Relaxed structures: In2AsP

In In2AsP, one As atom in 8 was replaced by Si or Sb. All runs used one cell of 32 atoms, in which the atoms and the lattice relaxed.

Si substituting for As in In2AsP (P-4m2), 1 in 8, relaxed in PBE (VASP):
{"group": "I-42m", "cell": {"a": 12.124, "c": 12.15}, "sites": [["As", "2a", 0, 0, 0], ["As", "4c", 0, 0.5, 0], ["As", "8i", 0.2495, 0.2495, 0.499], ["In", "8i", 0.1211, 0.1211, 0.3735], ["In", "8i", 0.1251, 0.1251, 0.87], ["In", "16j", 0.125, 0.3743, 0.6293], ["P", "16j", 0.0008, 0.25, 0.2499], ["Si", "2b", 0, 0, 0.5]]}

Sb substituting for As in In2AsP (P-4m2), 1 in 8, relaxed in PBE (VASP):
{"group": "I-42m", "cell": {"a": 12.193, "c": 12.223}, "sites": [["As", "2a", 0, 0, 0], ["As", "4c", 0, 0.5, 0], ["As", "8i", 0.2485, 0.2485, 0.0001], ["In", "8i", 0.1242, 0.1242, 0.871], ["In", "8i", 0.1308, 0.1308, 0.3643], ["In", "16j", 0.1237, 0.3748, 0.6283], ["P", "16j", 0.0001, 0.2518, 0.2479], ["Sb", "2b", 0, 0, 0.5]]}
